Relaxed structures: WTiO4

A uniaxial stress strained WTiO4 along [010]. Positive strain is tensile. Indices refer to the conventional cell of the ordered crystal (Cmmm). On the tetragonal axes of the simpler crystal in which Ti and W aren't told apart, [010] is of the type <110>. The atoms and the rest of the lattice relaxed, so that the only stress is the imposed one.

WTiO4 (Cmmm), unstable to distortion according to a learned potential, relaxed in PBEsol (Quantum ESPRESSO):
{"group": "Cmmm", "cell": {"a": 6.628, "b": 6.858, "c": 2.837}, "sites": [["O", "4g", 0.2046, 0, 0], ["O", "4j", 0, 0.2907, 0.5], ["Ti", "2d", 0, 0, 0.5], ["W", "2b", 0, 0.5, 0]]}

WTiO4 (Cmmm), +1% uniaxial strain along [010], relaxed in PBEsol (Quantum ESPRESSO):
{"group": "Cmmm", "cell": {"a": 6.632, "b": 6.926, "c": 2.825}, "sites": [["O", "4g", 0.2048, 0, 0], ["O", "4j", 0, 0.2908, 0.5], ["Ti", "2d", 0, 0, 0.5], ["W", "2b", 0, 0.5, 0]]}

WTiO4 (Cmmm), +2% uniaxial strain along [010], relaxed in PBEsol (Quantum ESPRESSO):
{"group": "Cmmm", "cell": {"a": 6.636, "b": 6.995, "c": 2.814}, "sites": [["O", "4g", 0.205, 0, 0], ["O", "4j", 0, 0.2912, 0.5], ["Ti", "2d", 0, 0, 0.5], ["W", "2b", 0, 0.5, 0]]}

WTiO4 (Cmmm), +3% uniaxial strain along [010], relaxed in PBEsol (Quantum ESPRESSO):
{"group": "Cmmm", "cell": {"a": 6.641, "b": 7.064, "c": 2.804}, "sites": [["O", "4g", 0.2051, 0, 0], ["O", "4j", 0, 0.2918, 0.5], ["Ti", "2d", 0, 0, 0.5], ["W", "2b", 0, 0.5, 0]]}

WTiO4 (Cmmm), +3% uniaxial strain along [010], other dimensions held, relaxed in PBEsol (Quantum ESPRESSO):
{"group": "Cmmm", "cell": {"a": 6.627, "b": 7.064, "c": 2.837}, "sites": [["O", "4g", 0.2041, 0, 0], ["O", "4j", 0, 0.2931, 0.5], ["Ti", "2d", 0, 0, 0.5], ["W", "2b", 0, 0.5, 0]]}
